Relaxed structures: PtAgO2

In PtAgO2, one Ag atom in 6 (site 2 of 2) was replaced by Pd, Cd or Hg. All runs used one cell of 24 atoms, in which the atoms and the lattice relaxed.

PtAgO2 (P2/m), relaxed in r2SCAN:
{"group": "P2/m", "cell": {"a": 6.245, "b": 3.091, "c": 6.356, "beta": 117.68}, "sites": [["Ag", "1a", 0, 0, 0], ["Ag", "1c", 0, 0, 0.5], ["O", "2m", 0.2667, 0, 0.3667], ["O", "2n", 0.4117, 0.5, 0.769], ["Pt", "1d", 0.5, 0, 0], ["Pt", "1h", 0.5, 0.5, 0.5]]}

PtAgO2 (started in P2/m), relaxed in HSE06:
{"group": "P-1", "cell": {"a": 3.083, "b": 6.28, "c": 6.347, "alpha": 62.17, "beta": 89.97, "gamma": 89.96}, "sites": [["Ag", "1a", 0, 0, 0], ["Ag", "1b", 0, 0, 0.5], ["O", "2i", 0.0002, 0.2703, 0.6314], ["O", "2i", 0.4998, 0.4201, 0.2289], ["Pt", "1c", 0, 0.5, 0], ["Pt", "1h", 0.5, 0.5, 0.5]]}

Pd substituting for Ag (site 2 of 2) in PtAgO2 (P2/m), 1 in 6, spin-polarized, relaxed in r2SCAN:
24
Lattice="6.1706 3.0919 0.0096 2.9105 -3.0935 -5.6504 -3.2641 3.0981 -5.6637" pbc="T T T"
O 2.6 1.542 -10.014
O 0.163 0.006 -9.2
Ag 4.357 0.067 -8.481
Pt 7.438 1.548 -8.47
Pt 1.277 1.55 -8.483
Pd 4.362 3.096 -8.479
O 2.391 3.094 -7.767
O 2.321 0.001 -7.722
O -0.046 1.558 -6.953
O 6.128 1.539 -6.934
Ag 2.909 0.001 -5.652
Pt -0.178 3.097 -5.658
Ag 2.963 3.09 -5.68
Pt 5.981 3.098 -5.655
Pt 6.008 -0.004 -5.638
Ag 9.026 0.003 -5.614
O -0.319 1.551 -4.364
O 5.861 1.555 -4.36
O 3.497 0.001 -3.581
O 3.482 3.086 -3.576
Ag 1.461 -0.065 -2.822
Pt 4.551 1.546 -2.823
O 5.597 3.101 -2.067
O 3.227 1.544 -1.289

Pd substituting for Ag (site 2 of 2) in PtAgO2 (P2/m), 1 in 6, spin-polarized, relaxed in PBEsol (doubtful: it relaxed to a cell whose proportions differ from the given one's by over 8%):
24
Lattice="6.1208 3.0979 -0.0029 2.8964 -3.0955 -5.6094 -3.2227 3.0969 -5.6076" pbc="T T T"
O 2.593 1.538 -9.944
O 0.163 0.002 -9.105
Ag 4.341 0.112 -8.421
Pt 1.286 1.55 -8.414
Pt 7.4 1.551 -8.413
Pd 4.346 3.099 -8.415
O 2.337 0.002 -7.667
O 2.408 3.098 -7.722
O 6.104 1.538 -6.876
O -0.021 1.562 -6.884
Ag 2.98 3.097 -5.653
Ag 2.897 0.001 -5.61
Pt 5.974 -0.002 -5.599
Ag 8.934 0.003 -5.569
Pt -0.163 3.097 -5.609
Pt 5.941 3.103 -5.624
O -0.307 1.549 -4.337
O 5.811 1.562 -4.347
O 3.457 0.001 -3.553
O 3.447 3.098 -3.55
Ag 1.453 -0.11 -2.798
Pt 4.515 1.549 -2.809
O 5.572 3.098 -2.064
O 3.204 1.549 -1.273

Pd substituting for Ag (site 2 of 2) in PtAgO2 (P2/m), 1 in 6, spin-polarized, relaxed in HSE06:
24
Lattice="6.2048 3.0848 0.0076 2.9273 -3.0841 -5.6369 -3.279 3.0883 -5.6478" pbc="T T T"
O 2.568 1.54 -10
O 0.185 0.009 -9.166
Ag 4.382 0.043 -8.463
Pt 1.287 1.546 -8.462
Pt 7.479 1.545 -8.451
Pd 4.39 3.088 -8.458
O 2.39 3.083 -7.757
O 2.321 0 -7.716
O 6.212 1.537 -6.906
O 0.006 1.552 -6.923
Ag 2.968 3.082 -5.659
Ag 2.927 0.002 -5.638
Pt 6.043 -0.002 -5.626
Ag 9.09 0.006 -5.61
Pt -0.176 3.088 -5.643
Pt 6.016 3.09 -5.642
O -0.375 1.547 -4.367
O 5.846 1.551 -4.362
O 3.533 0.004 -3.56
O 3.517 3.076 -3.552
Ag 1.471 -0.04 -2.813
Pt 4.58 1.543 -2.818
O 5.614 3.096 -2.079
O 3.302 1.541 -1.272

Cd substituting for Ag (site 2 of 2) in PtAgO2 (P2/m), 1 in 6, relaxed in r2SCAN:
24
Lattice="6.2055 3.1083 0.0494 2.8875 -3.1037 -5.6384 -3.3089 3.0947 -5.6805" pbc="T T T"
O 2.626 1.554 -9.97
O 0.136 0.005 -9.265
Pt 1.236 1.546 -8.476
Cd 4.339 3.1 -8.452
O 2.282 -0.014 -7.711
O 2.336 3.087 -7.688
O -0.154 1.538 -6.983
O 6.062 1.561 -6.929
Pt -0.208 3.098 -5.657
Ag 2.89 -0.001 -5.636
Pt 5.997 0.002 -5.616
Ag 2.817 3.104 -5.576
Pt 5.989 3.103 -5.606
O -0.318 1.546 -4.357
O 5.924 1.544 -4.293
O 3.499 0.011 -3.561
O 3.474 3.089 -3.537
Ag 1.452 0.058 -2.861
Pt 4.563 1.555 -2.787
Ag 1.441 3.042 -2.772
Pt 4.536 4.654 -2.797
O 5.625 3.12 -2.047
O 3.211 1.555 -1.276
Ag 0.077 -0.003 -0.058

Cd substituting for Ag (site 2 of 2) in PtAgO2 (P2/m), 1 in 6, relaxed in PBEsol (doubtful: it relaxed to a cell whose proportions differ from the given one's by over 8%):
24
Lattice="6.1667 3.0966 0.0366 2.8834 -3.0973 -5.5982 -3.283 3.0953 -5.6329" pbc="T T T"
O 2.618 1.557 -9.906
O 0.158 0.006 -9.196
Pt 1.242 1.547 -8.414
Cd 4.325 3.095 -8.396
O 2.303 -0.006 -7.661
O 2.327 3.088 -7.632
O -0.134 1.537 -6.922
O 6.047 1.557 -6.881
Pt -0.2 -0.002 -5.61
Ag 2.884 -0.001 -5.598
Pt 5.967 0 -5.585
Pt -0.2 3.095 -5.615
Ag 2.803 3.097 -5.539
O -0.305 1.547 -4.327
O 5.887 1.538 -4.277
O 3.464 0.004 -3.535
O 3.445 3.085 -3.515
Ag 1.446 0.051 -2.837
Pt 4.534 1.549 -2.774
Ag 1.438 3.044 -2.76
Pt 4.516 4.643 -2.786
O 5.605 3.108 -2.045
O 3.189 1.548 -1.27
Ag 0.08 -0.002 -0.058

Cd substituting for Ag (site 2 of 2) in PtAgO2 (P2/m), 1 in 6, relaxed in HSE06:
24
Lattice="6.2375 3.0945 0.0683 2.8836 -3.0871 -5.623 -3.3472 3.0889 -5.6928" pbc="T T T"
O 2.56 1.555 -9.97
O 0.12 0.011 -9.236
Pt 1.212 1.548 -8.47
Cd 4.331 3.095 -8.436
O 2.246 -0.006 -7.717
O 2.304 3.084 -7.704
O -0.136 1.54 -6.969
O 6.11 1.555 -6.892
Ag -3.268 3.061 -5.75
Pt -0.23 3.091 -5.658
Ag 2.886 0.003 -5.624
Pt 6.01 0.005 -5.591
Ag 2.809 3.121 -5.567
Pt 5.999 3.095 -5.588
O -0.372 1.545 -4.369
O 5.9 1.546 -4.286
O 3.526 0.012 -3.53
O 3.5 3.078 -3.511
Ag 1.452 0.041 -2.847
Pt 4.577 1.552 -2.772
Ag 1.436 3.052 -2.777
Pt 4.549 4.635 -2.784
O 5.626 3.109 -2.045
O 3.261 1.549 -1.255

Hg substituting for Ag (site 2 of 2) in PtAgO2 (P2/m), 1 in 6, relaxed in r2SCAN:
24
Lattice="6.3196 3.099 0.0494 2.9417 -3.0934 -5.6216 -3.3701 3.0893 -5.6678" pbc="T T T"
O 2.59 1.552 -9.973
O 0.218 -0.01 -9.247
Pt 1.259 1.545 -8.454
Ag 4.42 0.018 -8.407
Hg 4.419 3.095 -8.43
O 2.342 -0.002 -7.702
O 2.3 3.1 -7.662
O -0.072 1.539 -6.936
O 6.243 1.558 -6.895
Ag -3.263 3.054 -5.728
Pt -0.184 -0.003 -5.63
Ag 2.944 0.001 -5.621
Pt 6.073 0.004 -5.611
Pt -0.212 3.092 -5.644
Ag 2.84 3.13 -5.559
O -0.308 1.545 -4.334
O 5.965 1.542 -4.297
O 3.547 0.003 -3.539
O 3.552 3.105 -3.532
Ag 1.469 -0.017 -2.834
Pt -1.669 1.541 -2.836
Pt 4.616 1.554 -2.784
O 5.714 3.088 -2.038
O 3.255 1.549 -1.286

Hg substituting for Ag (site 2 of 2) in PtAgO2 (P2/m), 1 in 6, relaxed in PBEsol (doubtful: it relaxed to a cell whose proportions differ from the given one's by over 8%):
24
Lattice="6.2567 3.0909 0.0401 2.9223 -3.089 -5.5834 -3.3345 3.0934 -5.6269" pbc="T T T"
O 2.578 1.56 -9.914
O 0.208 -0.002 -9.184
Pt 1.255 1.549 -8.398
Hg 4.383 3.094 -8.378
Ag 4.388 0.021 -8.346
O 2.344 0.008 -7.654
O 2.302 3.099 -7.612
O -0.068 1.537 -6.881
O 6.186 1.56 -6.849
Ag -3.209 3.059 -5.699
Pt -0.17 0.002 -5.586
Ag 2.922 0.002 -5.585
Pt 6.014 0.002 -5.583
Pt -0.206 3.093 -5.606
Ag 2.797 3.128 -5.514
O 5.915 1.535 -4.28
O -0.297 1.551 -4.308
O 3.5 -0.004 -3.516
O 3.504 3.101 -3.506
Ag 1.456 -0.017 -2.823
Pt -1.652 1.546 -2.815
Pt 4.574 1.547 -2.771
O 5.675 3.083 -2.04
O 3.219 1.542 -1.278

Hg substituting for Ag (site 2 of 2) in PtAgO2 (P2/m), 1 in 6, relaxed in HSE06:
24
Lattice="6.3978 3.0949 0.0253 2.9991 -3.0888 -5.5917 -3.3867 3.077 -5.6077" pbc="T T T"
O 2.605 1.539 -9.915
O 0.314 -0.018 -9.178
Ag 4.518 0.044 -8.354
Pt 1.31 1.537 -8.392
Hg 4.509 3.084 -8.38
O 2.389 -0.003 -7.662
O 2.306 3.091 -7.607
O 0.014 1.534 -6.87
O 6.408 1.551 -6.859
Ag -3.302 3.057 -5.655
Pt -0.172 -0.008 -5.589
Ag 3.003 -0.002 -5.589
Pt 6.178 0.004 -5.588
Pt -0.19 3.081 -5.597
Ag 2.922 3.105 -5.538
O -0.341 1.535 -4.306
O 5.996 1.54 -4.293
O 3.617 -0.001 -3.516
O 3.643 3.107 -3.518
Ag 1.488 -0.048 -2.823
Pt -1.667 1.537 -2.808
Pt 4.674 1.548 -2.778
O 5.762 3.073 -2.043
O 3.348 1.55 -1.279
